Computed properties of SnPBr (Pmmn)

SnPBr was derived from HfPBr (Pmmn; itself made from ZrNBr by substitution) by replacing Hf by Sn.

Method
VASP relaxed the cell in PBE+D3(BJ), with PBE PAW potentials (P, Br, Sn_d), a 450 eV cutoff, Gaussian smearing of 0.1 eV.

Computing times, on virtual CPUs of a shared server
Method | k-points | One run
PBE+D3(BJ) (VASP) | 11×8×5 | 3 min on 1 CPU
r2SCAN (VASP) | 11×8×5 | 3.4 min on 4 CPUs
One run is the wall time to compute the 6-atom cell from scratch, at fixed geometry with those k-points, plus any analysis of its bands, orbitals and charges, which differs between methods.

The density of states is a broadened average over interpolated bands, and can be 20% or more from the value at the Fermi level itself. The orbitals' densities at the program's own Fermi level add up to more than the PBE+D3(BJ) density of states. Two such values in three are over 10% too low, and some by half. The formation energy's elemental references include the Br2 molecule and orthorhombic P.

Properties
Property | PBE+D3(BJ)
Formation energy (eV/atom) | −0.250
Volume per atom (Å³) | 26.22
Density of states at E_F (states/eV per atom) | 0.12
Highest phonon at Γ (cm⁻¹) | 347

It has no band gap in PBE+D3(BJ), and the states at the Fermi level are mainly P p and Sn s.

Stability
At 0 K, PBE+D3(BJ) finds no imaginary vibration at the zone centre.

Structure
The crystal is orthorhombic (Pmmn). Its primitive cell in POSCAR format:
SnPBr
1.0
3.861 0 0
0 5.3168 0
0 0 7.6634
P Br Sn
2 2 2
Direct
0 0 0.1014
0.5 0.5 0.8986
0 0 0.6062
0.5 0.5 0.3938
0 0.5 0.1271
0.5 0 0.8729